Relaxed structures: InGaAl2O6

Films of InGaAl2O6 with (001) faces were cut to different thicknesses. Each has the bulk's composition, and bare surfaces. Indices refer to the conventional cell of the ordered crystal (C2/c). The in-plane lattice was held at the bulk's, and all atoms relaxed.

InGaAl2O6 (C2/c), relaxed in r2SCAN+D3(BJ):
{"group": "C2/c", "cell": {"a": 8.764, "b": 10.097, "c": 5.73, "beta": 115.27}, "sites": [["Al", "8f", 0.1334, 0.4233, 0.6811], ["Ga", "4e", 0, 0.1983, 0.25], ["In", "4e", 0, 0.104, 0.75], ["O", "8f", 0.1105, 0.2515, 0.5848], ["O", "8f", 0.1161, 0.4421, 0.9744], ["O", "8f", 0.1305, 0.0729, 0.1705]]}

The (001) surface of InGaAl2O6 (C2/c), 5.2 Å film, relaxed in HSE06:
20
Lattice="6.7186 0.0005 0 -0.9499 6.6511 0 0 0 17.9338" pbc="T T F"
O 4.871 0.698 6.873
O 3.015 4.322 6.997
O 1.026 1.396 7.269
O 0.217 3.795 7.284
Ga 5.946 2.01 7.473
Al 1.884 3.117 7.533
In 0.138 5.914 7.652
Al 3.489 5.855 7.736
O 5.051 5.675 8.684
O 1.939 6.159 8.683
O 2.327 2.831 9.25
O 5.439 2.347 9.251
Al 3.888 2.651 10.197
In 0.521 2.592 10.282
Al 5.493 5.389 10.401
Ga 1.431 6.496 10.461
O 0.442 4.711 10.65
O 0.582 0.459 10.664
O 4.363 4.184 10.937
O 3.456 1.157 11.061

The (001) surface of InGaAl2O6 (C2/c), 5.2 Å film, relaxed in PBEsol:
20
Lattice="6.7223 0 0 -0.9509 6.6547 0 0 0 17.9338" pbc="T T F"
O 4.87 0.701 6.843
O 3.012 4.33 6.972
O 1.032 1.397 7.264
O 0.209 3.787 7.285
Ga 5.947 2.005 7.469
Al 1.889 3.116 7.527
In 0.136 5.914 7.661
Al 3.489 5.861 7.723
O 5.04 5.671 8.685
O 1.947 6.179 8.681
O 2.341 2.839 9.249
O 5.434 2.331 9.253
Al 3.892 2.649 10.211
In 0.523 2.597 10.273
Al 5.491 5.394 10.407
Ga 1.434 6.505 10.465
O 0.45 4.724 10.648
O 0.577 0.458 10.669
O 4.369 4.181 10.961
O 3.462 1.154 11.091

The (001) surface of InGaAl2O6 (C2/c), 5.2 Å film, relaxed in r2SCAN:
20
Lattice="6.7104 0.0025 0 -0.9467 6.6433 0 0 0 17.9338" pbc="T T F"
O 4.866 0.702 6.863
O 3.014 4.321 6.987
O 1.029 1.398 7.268
O 0.215 3.787 7.289
Ga 5.935 2.018 7.469
Al 1.89 3.11 7.528
In 0.137 5.91 7.65
Al 3.487 5.852 7.734
O 5.037 5.667 8.689
O 1.946 6.161 8.685
O 5.425 2.338 9.249
O 2.334 2.832 9.245
Al 3.884 2.647 10.2
In 0.524 2.586 10.284
Al 5.481 5.389 10.405
Ga 1.436 6.481 10.464
O 0.445 4.71 10.645
O 0.579 0.455 10.666
O 4.357 4.178 10.947
O 3.452 1.154 11.071

The (001) surface of InGaAl2O6 (C2/c), 5.2 Å film, relaxed in r2SCAN+D3(BJ):
20
Lattice="6.6852 0.0027 0 -0.943 6.6184 0 0 0 17.9338" pbc="T T F"
O 4.841 0.704 6.86
O 3.013 4.299 6.984
O 1.026 1.392 7.258
O 0.213 3.775 7.279
Ga 5.907 2.022 7.464
Al 1.886 3.092 7.524
In 0.136 5.891 7.644
Al 3.475 5.83 7.735
O 5.019 5.649 8.693
O 1.939 6.133 8.688
O 5.405 2.334 9.245
O 2.325 2.818 9.241
Al 3.868 2.637 10.198
In 0.522 2.574 10.29
Al 5.457 5.375 10.41
Ga 1.436 6.446 10.47
O 0.575 0.454 10.676
O 0.445 4.689 10.655
O 4.33 4.168 10.95
O 3.446 1.145 11.073

The (001) surface of InGaAl2O6 (C2/c), 7.8 Å film, relaxed in HSE06:
30
Lattice="6.7186 0.0005 0 -0.9499 6.6511 0 0 0 20.5344" pbc="T T F"
O 3.035 4.299 6.792
O 0.085 4.04 7.147
O 5.752 0.192 7.17
O 1.134 1.669 7.279
Al 1.732 3.381 7.438
Ga 6.039 2.06 7.51
In 0.121 6.118 7.676
Al 3.657 5.594 7.777
O 2.24 6.406 8.474
O 4.537 4.86 9.135
O 5.28 2.315 9.167
O 1.993 3.398 9.179
O 0.05 6.361 9.763
Al 3.685 3.301 9.875
Ga 2.804 0.005 10.267
In 0.438 2.057 10.267
Al 5.435 5.319 10.66
O 2.841 1.834 10.772
O 6.05 0.329 11.355
O -0.082 3.879 11.368
O 4.012 4.255 11.399
O 2.157 6.31 12.06
Al 3.161 5.023 12.758
In 3.092 1.797 12.858
Ga 0.278 3.163 13.025
Al 6.029 0.59 13.096
O 0.921 1.424 13.255
O 5.145 2.127 13.387
O 2.087 3.712 13.364
O 4.355 5.821 13.743

The (001) surface of InGaAl2O6 (C2/c), 7.8 Å film, relaxed in PBEsol:
30
Lattice="6.7223 0 0 -0.9509 6.6547 0 0 0 20.5344" pbc="T T F"
O 3.048 4.291 6.777
O 0.072 4.027 7.136
O 5.757 0.196 7.155
O 1.141 1.668 7.328
Al 1.735 3.391 7.45
Ga 6.038 2.071 7.524
In 0.107 6.114 7.692
Al 3.663 5.594 7.769
O 2.239 6.419 8.459
O 4.557 4.863 9.128
O 5.258 2.301 9.183
O 1.991 3.457 9.198
O 0.054 6.369 9.787
Al 3.696 3.299 9.864
In 0.457 2.042 10.267
Ga 1.876 6.641 10.267
O 2.839 1.829 10.747
Al 5.442 5.312 10.67
O 5.996 0.323 11.336
O -0.071 3.908 11.352
O 4.016 4.239 11.406
O 2.147 6.314 12.076
In 3.099 1.813 12.842
Al 3.166 5.021 12.766
Ga 0.267 3.168 13.01
Al 6.025 0.587 13.085
O 0.925 1.418 13.206
O 5.16 2.142 13.398
O 2.084 3.711 13.38
O 4.369 5.814 13.757

The (001) surface of InGaAl2O6 (C2/c), 7.8 Å film, relaxed in r2SCAN:
30
Lattice="6.7104 0.0025 0 -0.9467 6.6433 0 0 0 20.5344" pbc="T T F"
O 3.035 4.292 6.789
O 5.743 0.202 7.162
O 0.076 4.019 7.15
O 1.14 1.667 7.337
Ga 6.024 2.073 7.52
Al 1.734 3.381 7.454
In 0.119 6.109 7.69
Al 3.661 5.591 7.772
O 2.246 6.409 8.466
O 4.547 4.86 9.13
O 5.256 2.307 9.179
O 1.996 3.446 9.194
O 0.059 6.357 9.784
Al 3.69 3.294 9.871
In 0.457 2.039 10.267
Ga 1.875 6.632 10.267
Al 5.435 5.307 10.663
O 2.837 1.824 10.75
O 5.992 0.319 11.341
O -0.076 3.893 11.355
O 4.006 4.237 11.404
O 2.148 6.296 12.068
In 3.09 1.8 12.845
Al 3.158 5.011 12.762
Ga 0.264 3.167 13.015
Al 6.02 0.587 13.08
O 0.922 1.416 13.197
O 5.154 2.139 13.384
O 2.076 3.709 13.372
O 4.355 5.814 13.746

The (001) surface of InGaAl2O6 (C2/c), 7.8 Å film, relaxed in r2SCAN+D3(BJ):
30
Lattice="6.6852 0.0027 0 -0.943 6.6184 0 0 0 20.5344" pbc="T T F"
O 3.035 4.266 6.789
O 0.07 3.998 7.149
O 5.718 0.207 7.155
O 1.139 1.656 7.352
Ga 5.996 2.074 7.52
Al 1.731 3.365 7.46
In 0.115 6.085 7.697
Al 3.649 5.569 7.771
O 2.236 6.384 8.465
O 4.535 4.846 9.131
O 5.231 2.295 9.182
O 1.984 3.448 9.198
O 0.059 6.337 9.791
Al 3.677 3.281 9.868
In 0.458 2.029 10.267
Ga 1.876 6.6 10.267
O 2.822 1.817 10.744
Al 5.416 5.286 10.666
O 5.954 0.32 11.337
O -0.073 3.884 11.352
O 3.989 4.216 11.404
O 2.141 6.274 12.07
In 3.079 1.798 12.837
Al 3.147 4.99 12.764
Ga 0.254 3.158 13.014
Al 6.001 0.582 13.075
O 0.924 1.408 13.182
O 5.139 2.137 13.385
O 2.063 3.698 13.379
O 4.35 5.783 13.745

The (001) surface of InGaAl2O6 (C2/c), 10.4 Å film, relaxed in r2SCAN+D3(BJ):
40
Lattice="6.6852 0.0027 0 -0.943 6.6184 0 0 0 23.1351" pbc="T T F"
O 4.889 0.641 6.857
O 2.972 4.278 6.886
O 0.916 1.516 7.269
O 0.068 3.914 7.279
Ga 5.785 2.133 7.356
Al 1.73 3.223 7.462
Al 3.424 5.777 7.696
In -0.044 6.068 7.885
O 1.94 6.028 8.712
O 4.812 5.52 8.814
O 5.222 2.387 9.129
O 2.167 2.981 9.182
Al 3.718 2.741 10.008
O 0.749 0.316 10.119
In 0.375 2.407 10.14
Al 5.343 5.482 10.543
Ga 1.54 6.271 10.505
O 0.248 4.561 10.829
O 3.282 1.331 10.97
O 4.144 4.124 11.019
O 4.8 6.189 12.116
O -0.08 2.361 12.165
O 2.011 5.749 12.306
Ga 0.719 4.04 12.63
Al 3.601 4.831 12.592
In 2.828 1.285 12.995
O 2.454 3.377 13.016
Al 6.169 0.954 13.127
O 1.035 0.712 13.953
O 4.666 1.308 14.006
O 4.132 4.793 14.321
O 0.32 4.283 14.423
In 2.304 4.243 15.25
Al 5.521 4.537 15.44
Al 1.473 0.47 15.673
Ga 4.103 1.562 15.779
O 2.287 2.177 15.866
O 2.192 6.397 15.856
O -0.712 6.033 16.249
O 4.999 3.054 16.278
